Relaxed structures: ScFe2

Biaxial strain was applied to ScFe2 in the (0001) plane. Positive strain is tensile. The atoms and the rest of the lattice relaxed, so that the only stress is the imposed one.

ScFe2 (P63/mmc), spin-polarized, relaxed in PBEsol (GPAW):
{"group": "P6_3/mmc", "cell": {"a": 4.839, "c": 7.941}, "sites": [["Fe", "2a", 0, 0, 0], ["Fe", "6h", 0.1683, 0.3365, 0.75], ["Sc", "4f", "1/3", "2/3", 0.0629]]}

ScFe2 (P63/mmc), -1% biaxial strain in the (0001) plane, spin-polarized, relaxed in PBEsol (GPAW):
{"group": "P6_3/mmc", "cell": {"a": 4.791, "c": 7.989}, "sites": [["Fe", "2a", 0, 0, 0], ["Fe", "6h", 0.1684, 0.3368, 0.75], ["Sc", "4f", "1/3", "2/3", 0.0634]]}

ScFe2 (P63/mmc), +1% biaxial strain in the (0001) plane, spin-polarized, relaxed in PBEsol (GPAW):
{"group": "P6_3/mmc", "cell": {"a": 4.887, "c": 7.892}, "sites": [["Fe", "2a", 0, 0, 0], ["Fe", "6h", 0.1681, 0.3362, 0.75], ["Sc", "4f", "1/3", "2/3", 0.0622]]}

ScFe2 (P63/mmc), +2% biaxial strain in the (0001) plane, spin-polarized, relaxed in PBEsol (GPAW):
{"group": "P6_3/mmc", "cell": {"a": 4.936, "c": 7.84}, "sites": [["Fe", "2a", 0, 0, 0], ["Fe", "6h", 0.1679, 0.3359, 0.75], ["Sc", "4f", "1/3", "2/3", 0.0614]]}

ScFe2 (P63/mmc), +2% biaxial strain in the (0001) plane, other dimensions held, spin-polarized, relaxed in PBEsol (GPAW):
{"group": "P6_3/mmc", "cell": {"a": 4.936, "c": 7.941}, "sites": [["Fe", "2a", 0, 0, 0], ["Fe", "6h", 0.1678, 0.3355, 0.75], ["Sc", "4f", "1/3", "2/3", 0.0618]]}
